Relaxed structures: Ta2CoAl3

One point defect at a time was put into Ta2CoAl3: Al vacancy; Co vacancy; O interstitial. The perfect cell has 36 atoms. Its lattice was held, and the atoms relaxed.

Ta2CoAl3 (P63/mmc), relaxed in r2SCAN+rVV10:
{"group": "P6_3/mmc", "cell": {"a": 5.059, "c": 7.807}, "sites": [["Al", "6h", 0.1669, 0.3337, 0.75], ["Co", "2a", 0, 0, 0], ["Ta", "4f", "1/3", "2/3", 0.0673]]}

A neutral Al vacancy in Ta2CoAl3 (P63/mmc), 36-atom cell, relaxed in r2SCAN:
{"group": "C2", "cell": {"a": 15.21, "b": 8.781, "c": 9.319, "beta": 122.96}, "sites": [["Al", "2b", 0, 0.7494, 0.5], ["Al", "4c", 0.0817, 0.3471, 0.9995], ["Al", "4c", 0.0821, 0.8178, 0.9996], ["Al", "4c", 0.0828, 0.9998, 0.4995], ["Al", "4c", 0.0844, 0.4994, 0.5036], ["Al", "4c", 0.1632, 0.2509, 0.4912], ["Al", "4c", 0.1633, 0.0825, 0.0011], ["Al", "4c", 0.2475, 0.9992, 0.4959], ["Al", "4c", 0.25, 0.3324, 0.9999], ["Co", "4c", 0.0817, 0.9143, 0.7505], ["Co", "4c", 0.0835, 0.4371, 0.2493], ["Co", "4c", 0.248, 0.9115, 0.2505], ["Ta", "4c", 0.0599, 0.0836, 0.1804], ["Ta", "4c", 0.0615, 0.2495, 0.6831], ["Ta", "4c", 0.1066, 0.7442, 0.3178], ["Ta", "4c", 0.1078, 0.5822, 0.8153], ["Ta", "4c", 0.2279, 0.7501, 0.6836], ["Ta", "4c", 0.2315, 0.5819, 0.1858]]}

A neutral Al vacancy in Ta2CoAl3 (P63/mmc), 36-atom cell, relaxed in PBEsol:
{"group": "C2", "cell": {"a": 15.19, "b": 8.77, "c": 9.273, "beta": 123.09}, "sites": [["Al", "2b", 0, 0.7494, 0.5], ["Al", "4c", 0.0817, 0.3483, 0.9996], ["Al", "4c", 0.0818, 0.8157, 0.9996], ["Al", "4c", 0.0829, 0.9999, 0.4995], ["Al", "4c", 0.0843, 0.4997, 0.5035], ["Al", "4c", 0.1631, 0.0825, 0.0012], ["Al", "4c", 0.1632, 0.2509, 0.4908], ["Al", "4c", 0.2474, 0.9994, 0.4959], ["Al", "4c", 0.25, 0.8323, 0.9999], ["Co", "4c", 0.0818, 0.9145, 0.7506], ["Co", "4c", 0.0834, 0.4366, 0.2492], ["Co", "4c", 0.2482, 0.9116, 0.2502], ["Ta", "4c", 0.0596, 0.0831, 0.1796], ["Ta", "4c", 0.0614, 0.2497, 0.6825], ["Ta", "4c", 0.107, 0.7445, 0.3188], ["Ta", "4c", 0.108, 0.5822, 0.816], ["Ta", "4c", 0.2277, 0.7504, 0.6831], ["Ta", "4c", 0.2312, 0.5822, 0.1852]]}

A neutral Al vacancy in Ta2CoAl3 (P63/mmc), 36-atom cell, relaxed in r2SCAN+rVV10:
{"group": "C2", "cell": {"a": 15.176, "b": 8.762, "c": 9.303, "beta": 122.94}, "sites": [["Al", "2a", 0, 0.9161, 0], ["Al", "4c", 0.0817, 0.5139, 0.4995], ["Al", "4c", 0.082, 0.9841, 0.4996], ["Al", "4c", 0.0828, 0.1665, 0.9995], ["Al", "4c", 0.0844, 0.6661, 0.0036], ["Al", "4c", 0.1633, 0.4175, 0.9913], ["Al", "4c", 0.1633, 0.2492, 0.501], ["Al", "4c", 0.2475, 0.1659, 0.996], ["Al", "4c", 0.2499, 0.4991, 0.4999], ["Co", "4c", 0.0817, 0.081, 0.2505], ["Co", "4c", 0.0834, 0.6034, 0.7492], ["Co", "4c", 0.2481, 0.0783, 0.7504], ["Ta", "4c", 0.0599, 0.2502, 0.6805], ["Ta", "4c", 0.0615, 0.4162, 0.1833], ["Ta", "4c", 0.1065, 0.911, 0.8176], ["Ta", "4c", 0.1077, 0.7489, 0.3152], ["Ta", "4c", 0.2279, 0.9168, 0.1837], ["Ta", "4c", 0.2314, 0.7487, 0.686]]}

A neutral Co vacancy in Ta2CoAl3 (P63/mmc), 36-atom cell, relaxed in r2SCAN:
{"group": "R-3", "cell": {"a": 8.781, "c": 23.458}, "sites": [["Al", "18f", 0.0003, 0.1681, 0.9195], ["Al", "18f", 0.0009, 0.1671, 0.5832], ["Al", "18f", 0.0013, 0.8345, 0.7509], ["Co", "3b", 0, 0, 0.5], ["Co", "6c", 0, 0, 0.1639], ["Co", "6c", 0, 0, 0.333], ["Ta", "18f", 0.0003, 0.6607, 0.9776], ["Ta", "18f", 0.0012, 0.3313, 0.1442]]}

A neutral Co vacancy in Ta2CoAl3 (P63/mmc), 36-atom cell, relaxed in PBEsol:
{"group": "R-3", "cell": {"a": 8.77, "c": 23.307}, "sites": [["Al", "18f", 0.0002, 0.1679, 0.9201], ["Al", "18f", 0.0013, 0.1676, 0.5831], ["Al", "18f", 0.0016, 0.8345, 0.7511], ["Co", "3b", 0, 0, 0.5], ["Co", "6c", 0, 0, 0.1636], ["Co", "6c", 0, 0, 0.333], ["Ta", "18f", 0.0003, 0.6598, 0.9773], ["Ta", "18f", 0.001, 0.3312, 0.144]]}

A neutral Co vacancy in Ta2CoAl3 (P63/mmc), 36-atom cell, relaxed in r2SCAN+rVV10:
{"group": "R-3", "cell": {"a": 8.762, "c": 23.421}, "sites": [["Al", "18f", 0.0003, 0.8322, 0.9196], ["Al", "18f", 0.0009, 0.8337, 0.5831], ["Al", "18f", 0.0013, 0.1668, 0.7509], ["Co", "3b", 0, 0, 0.5], ["Co", "6c", 0, 0, 0.1639], ["Co", "6c", 0, 0, 0.333], ["Ta", "18f", 0.0003, 0.3396, 0.9776], ["Ta", "18f", 0.0011, 0.6697, 0.1443]]}

A neutral O interstitial in Ta2CoAl3 (P63/mmc), 36-atom cell, relaxed in r2SCAN:
37
Lattice="7.6048 4.3906 0 7.6048 -4.3906 0 -5.0699 0 -7.8194" pbc="T T T"
Co 0.022 0.023 -7.8
Co 10.111 0.011 -7.816
Ta 7.624 -1.453 -7.259
Ta 2.491 -1.44 -7.287
Ta 5.063 2.939 -7.282
Al 5.13 -1.417 -6.168
Al 3.794 -3.683 -5.934
Al -0.026 -1.443 -5.853
Al -1.254 0.748 -5.894
Al 3.796 0.798 -5.882
Al 2.527 2.946 -5.858
Al 1.266 0.756 -5.848
Al 6.346 0.757 -5.837
Al 8.873 0.763 -5.845
O 4.458 -1.626 -4.523
Ta 2.44 -1.429 -4.428
Ta 7.676 -1.421 -4.418
Ta 5.066 2.959 -4.417
Co -0.03 0.036 -3.881
Co 5.065 0.033 -3.879
Co 10.163 0.02 -3.911
Ta 2.518 1.49 -3.374
Ta 7.595 1.481 -3.369
Ta 5.131 -3.039 -3.312
Al 10.141 1.496 -1.982
Al 7.608 -2.906 -1.928
Al 1.256 -0.717 -1.933
Al 6.346 -0.71 -1.926
Al 8.873 -0.705 -1.937
Al 11.4 -0.724 -1.915
Al 5.062 1.48 -1.93
Al 6.344 3.634 -1.914
Al 3.779 -0.678 -1.838
Ta 5.068 -2.924 -0.503
Ta 2.505 1.461 -0.526
Ta 7.599 1.483 -0.514
Co 10.125 0.125 -0.02

A neutral O interstitial in Ta2CoAl3 (P63/mmc), 36-atom cell, relaxed in PBEsol:
37
Lattice="7.5949 4.3849 0 7.5949 -4.3849 0 -5.0633 0 -7.7689" pbc="T T T"
Co 10.101 0.012 -7.764
Co 0.023 0.023 -7.749
Ta 7.62 -1.45 -7.21
Ta 2.486 -1.436 -7.234
Ta 5.057 2.934 -7.232
Al 5.131 -1.419 -6.136
Al 3.792 -3.671 -5.889
Al -1.256 0.75 -5.853
Al -0.028 -1.442 -5.816
Al 1.264 0.757 -5.809
Al 3.789 0.791 -5.841
Al 6.339 0.756 -5.799
Al 8.859 0.761 -5.808
Al 2.527 2.94 -5.82
O 4.44 -1.62 -4.486
Ta 2.43 -1.426 -4.405
Ta 7.662 -1.422 -4.393
Ta 5.06 2.951 -4.392
Co -0.032 0.036 -3.856
Co 5.06 0.041 -3.853
Co 10.147 0.016 -3.886
Ta 5.129 -3.038 -3.291
Ta 2.515 1.489 -3.347
Ta 7.587 1.478 -3.343
Al 10.129 1.495 -1.974
Al 7.598 -2.9 -1.914
Al 1.256 -0.717 -1.922
Al 6.34 -0.71 -1.915
Al 8.86 -0.705 -1.923
Al 11.387 -0.724 -1.903
Al 5.055 1.479 -1.917
Al 6.335 3.626 -1.9
Al 3.776 -0.681 -1.83
Ta 5.06 -2.919 -0.503
Ta 2.503 1.455 -0.529
Ta 7.59 1.48 -0.512
Co 10.114 0.133 -0.023

A neutral O interstitial in Ta2CoAl3 (P63/mmc), 36-atom cell, relaxed in r2SCAN+rVV10:
37
Lattice="7.5878 4.3808 0 7.5878 -4.3808 0 -5.0585 0 -7.8071" pbc="T T T"
Co 0.021 0.023 -7.787
Co 10.088 0.011 -7.803
Ta 2.486 -1.436 -7.276
Ta 5.052 2.933 -7.272
Ta 7.608 -1.449 -7.249
Al 5.121 -1.414 -6.16
Al 3.786 -3.672 -5.923
Al -1.252 0.747 -5.882
Al 3.787 0.795 -5.872
Al -0.026 -1.44 -5.844
Al 1.263 0.754 -5.839
Al 6.332 0.756 -5.829
Al 8.853 0.761 -5.835
Al 2.522 2.939 -5.847
O 4.447 -1.62 -4.519
Ta 2.432 -1.426 -4.418
Ta 7.656 -1.419 -4.41
Ta 5.054 2.952 -4.409
Co -0.028 0.035 -3.876
Co 5.055 0.034 -3.873
Co 10.141 0.021 -3.905
Ta 2.512 1.486 -3.369
Ta 7.577 1.477 -3.365
Ta 5.118 -3.031 -3.307
Al 10.119 1.492 -1.978
Al 7.591 -2.899 -1.925
Al 1.254 -0.716 -1.93
Al 6.332 -0.709 -1.923
Al 8.853 -0.704 -1.935
Al 11.374 -0.723 -1.912
Al 5.051 1.477 -1.927
Al 6.329 3.626 -1.912
Al 3.771 -0.678 -1.838
Ta 5.057 -2.917 -0.501
Ta 2.501 1.457 -0.525
Ta 7.582 1.48 -0.513
Co 10.102 0.125 -0.02
